Relaxed structures: Hf2Pt2AlSb

In Hf2Pt2AlSb, one Hf atom in 8 was replaced by Y or Ta. All runs used one cell of 24 atoms, in which the atoms and the lattice relaxed.

Hf2Pt2AlSb (Fdd2), relaxed in r2SCAN:
{"group": "Fdd2", "cell": {"a": 8.86, "b": 8.866, "c": 12.527}, "sites": [["Al", "8a", 0, 0, 0.25], ["Hf", "8a", 0, 0, 0.0044], ["Hf", "8a", 0, 0, 0.4956], ["Pt", "16b", 0.0053, 0.2554, 0.625], ["Sb", "8a", 0, 0, 0.75]]}

Hf2Pt2AlSb (Fdd2), relaxed in PBEsol:
{"group": "Fdd2", "cell": {"a": 8.817, "b": 8.823, "c": 12.458}, "sites": [["Al", "8a", 0, 0, 0.25], ["Hf", "8a", 0, 0, 0.004], ["Hf", "8a", 0, 0, 0.496], ["Pt", "16b", 0.0052, 0.2552, 0.625], ["Sb", "8a", 0, 0, 0.75]]}

Y substituting for Hf in Hf2Pt2AlSb (Fdd2), 1 in 8, relaxed in r2SCAN:
24
Lattice="-3.1493 3.1468 6.2945 3.1493 -3.1468 6.2945 6.3163 6.3112 0" pbc="T T T"
Hf -0.001 0.005 3.098
Sb 3.163 6.307 3.147
Hf 3.153 3.162 3.205
Al 6.312 3.16 3.169
Pt 1.637 1.599 4.674
Pt 4.735 4.661 4.725
Hf 6.312 3.16 6.248
Hf 3.154 0.004 6.34
Sb 6.306 0.026 6.284
Al 3.193 3.149 6.284
Y 0.004 3.151 6.266
Al 9.431 3.171 6.284
Sb 6.318 6.294 6.284
Hf 3.163 6.307 6.353
Pt 1.642 -1.577 7.864
Pt 4.666 1.585 7.864
Pt 1.712 4.793 7.931
Pt 4.613 7.82 7.931
Al 3.154 0.004 9.412
Sb 0.004 3.151 9.413
Hf 3.159 3.151 9.393
Hf 0.005 -0.006 9.5
Pt 1.521 1.556 10.968
Pt 4.74 4.806 11.02

Y substituting for Hf in Hf2Pt2AlSb (Fdd2), 1 in 8, relaxed in PBEsol:
24
Lattice="-3.13 3.1283 6.262 3.13 -3.1283 6.262 6.2806 6.2773 0" pbc="T T T"
Hf -0.002 0.004 3.089
Sb 3.145 6.272 3.13
Hf 3.135 3.145 3.182
Al 6.275 3.144 3.155
Pt 1.625 1.59 4.653
Pt 4.708 4.639 4.699
Y 0.005 3.133 6.24
Hf 6.275 3.144 6.221
Hf 3.135 0.005 6.304
Sb 6.269 0.025 6.252
Al 3.17 3.134 6.252
Al 9.381 3.154 6.252
Hf 3.145 6.272 6.31
Sb 6.282 6.263 6.252
Pt 1.63 -1.567 7.824
Pt 4.641 1.578 7.824
Pt 1.697 4.764 7.884
Pt 4.594 7.78 7.884
Hf 0.006 -0.006 9.444
Al 3.135 0.005 9.368
Sb 0.005 3.133 9.364
Hf 3.142 3.135 9.351
Pt 1.516 1.548 10.914
Pt 4.713 4.777 10.961

Ta substituting for Hf in Hf2Pt2AlSb (Fdd2), 1 in 8, relaxed in r2SCAN:
24
Lattice="-3.124 3.1261 6.2552 3.124 -3.1261 6.2552 6.2523 6.2564 0" pbc="T T T"
Sb 3.127 3.13 0.001
Al 0.001 3.127 3.136
Hf 6.255 6.253 3.074
Sb 3.125 0.001 3.157
Hf 3.128 3.124 3.179
Pt 1.534 1.661 4.724
Pt 4.691 4.619 4.684
Ta 0.001 3.127 6.187
Hf 6.251 3.129 6.201
Hf 3.125 0.001 6.317
Al -3.122 3.124 6.257
Al 3.124 3.13 6.257
Hf 3.127 6.255 6.304
Sb 6.251 6.255 6.257
Pt 1.636 -1.562 7.825
Pt -1.596 1.599 7.782
Pt 4.614 1.564 7.825
Pt 1.598 4.655 7.782
Hf 3.124 3.132 9.329
Hf -0.002 0.004 9.434
Sb 6.251 3.129 9.38
Al 3.127 6.255 9.366
Pt 4.688 4.766 10.94
Pt 1.592 1.467 10.979

Ta substituting for Hf in Hf2Pt2AlSb (Fdd2), 1 in 8, relaxed in PBEsol:
24
Lattice="-3.108 3.1101 6.2211 3.108 -3.1101 6.2211 6.2226 6.2268 0" pbc="T T T"
Al 0.001 -0.001 0.001
Sb 3.112 3.115 0.001
Hf 0.003 -0.004 3.063
Sb 3.11 0.002 3.137
Al 0.002 3.112 3.118
Hf 3.114 3.109 3.158
Pt 1.528 1.651 4.697
Pt 4.668 4.6 4.66
Ta 0.002 3.112 6.159
Al 3.11 3.115 6.222
Hf 6.221 3.115 6.173
Sb 6.222 6.225 6.222
Hf 3.11 0.002 6.276
Hf 3.113 6.225 6.267
Pt -1.586 1.59 7.742
Pt 1.59 4.633 7.742
Pt 1.625 -1.553 7.782
Pt 4.595 1.556 7.782
Hf 3.108 3.117 9.284
Sb 6.221 3.115 9.33
Al 3.113 6.225 9.315
Hf -0.002 0.004 9.379
Pt 1.583 1.463 10.918
Pt 4.666 4.74 10.881
